Relaxed structures: Sn4S5Te3

Biaxial strain was applied to Sn4S5Te3 in the (100) plane. Positive strain is tensile. Indices refer to the conventional cell of the ordered crystal (Cm). The atoms and the rest of the lattice relaxed, so that the only stress is the imposed one.

Sn4S5Te3 (Cm), relaxed in PBE+D3(BJ) (VASP):
{"group": "Cm", "cell": {"a": 25.358, "b": 3.807, "c": 6.617, "beta": 103.13}, "sites": [["S", "2a", 0.129, 0, 0.7883], ["S", "2a", 0.2448, 0, 0.2276], ["S", "2a", 0.3834, 0, 0.7363], ["S", "2a", 0.4994, 0.5, 0.0044], ["S", "2a", 0.4997, 0, 0.504], ["Sn", "2a", 0.1864, 0, 0.5078], ["Sn", "2a", 0.1868, 0.5, 0.006], ["Sn", "2a", 0.4398, 0, 0.1157], ["Sn", "2a", 0.4415, 0.5, 0.6234], ["Te", "2a", 0.1104, 0.5, 0.2719], ["Te", "2a", 0.2642, 0.5, 0.7405], ["Te", "2a", 0.3645, 0.5, 0.224]]}

Sn4S5Te3 (Cm), -1.5% biaxial strain in the (100) plane, relaxed in PBE+D3(BJ) (VASP):
{"group": "Cm", "cell": {"a": 25.666, "b": 3.751, "c": 6.517, "beta": 102.25}, "sites": [["S", "2a", 0.1291, 0, 0.7864], ["S", "2a", 0.2445, 0, 0.2201], ["S", "2a", 0.3834, 0, 0.7435], ["S", "2a", 0.4994, 0, 0.5071], ["S", "2a", 0.4995, 0.5, 0.0049], ["Sn", "2a", 0.1866, 0.5, 0.0018], ["Sn", "2a", 0.1867, 0, 0.504], ["Sn", "2a", 0.4409, 0, 0.1203], ["Sn", "2a", 0.441, 0.5, 0.6262], ["Te", "2a", 0.1108, 0.5, 0.2718], ["Te", "2a", 0.264, 0.5, 0.734], ["Te", "2a", 0.3642, 0.5, 0.23]]}

Sn4S5Te3 (Cm), +1.5% biaxial strain in the (100) plane, relaxed in PBE+D3(BJ) (VASP):
{"group": "Cm", "cell": {"a": 25.026, "b": 3.865, "c": 6.716, "beta": 103.68}, "sites": [["S", "2a", 0.1288, 0, 0.7888], ["S", "2a", 0.2449, 0, 0.2305], ["S", "2a", 0.3834, 0, 0.7327], ["S", "2a", 0.4995, 0.5, 0.0038], ["S", "2a", 0.5, 0, 0.5023], ["Sn", "2a", 0.1865, 0, 0.5099], ["Sn", "2a", 0.1866, 0.5, 0.0075], ["Sn", "2a", 0.4393, 0, 0.1127], ["Sn", "2a", 0.4419, 0.5, 0.6224], ["Te", "2a", 0.1102, 0.5, 0.2731], ["Te", "2a", 0.2646, 0.5, 0.7443], ["Te", "2a", 0.3643, 0.5, 0.222]]}

Sn4S5Te3 (Cm), +3% biaxial strain in the (100) plane, relaxed in PBE+D3(BJ) (VASP):
{"group": "Cm", "cell": {"a": 24.656, "b": 3.922, "c": 6.815, "beta": 104.23}, "sites": [["S", "2a", 0.0003, 0.5, 0.4995], ["S", "2a", 0.1286, 0, 0.7902], ["S", "2a", 0.2452, 0, 0.2346], ["S", "2a", 0.3832, 0, 0.7284], ["S", "2a", 0.4996, 0.5, 0.002], ["Sn", "2a", 0.1865, 0.5, 0.0099], ["Sn", "2a", 0.1865, 0, 0.513], ["Sn", "2a", 0.4386, 0, 0.1083], ["Sn", "2a", 0.4424, 0.5, 0.6205], ["Te", "2a", 0.1101, 0.5, 0.2755], ["Te", "2a", 0.2651, 0.5, 0.7484], ["Te", "2a", 0.3639, 0.5, 0.2197]]}

Sn4S5Te3 (Cm), +3% biaxial strain in the (100) plane, other dimensions held, relaxed in PBE+D3(BJ) (VASP):
{"group": "Cm", "cell": {"a": 25.394, "b": 3.922, "c": 6.815, "beta": 103.5}, "sites": [["S", "2a", 0.131, 0, 0.7936], ["S", "2a", 0.2436, 0, 0.2324], ["S", "2a", 0.3846, 0, 0.7325], ["S", "2a", 0.4977, 0.5, 0.9989], ["S", "2a", 0.4978, 0, 0.4965], ["Sn", "2a", 0.1868, 0, 0.5128], ["Sn", "2a", 0.1871, 0.5, 0.0112], ["Sn", "2a", 0.4391, 0, 0.1087], ["Sn", "2a", 0.4414, 0.5, 0.6198], ["Te", "2a", 0.1121, 0.5, 0.2778], ["Te", "2a", 0.2631, 0.5, 0.7454], ["Te", "2a", 0.3659, 0.5, 0.2204]]}
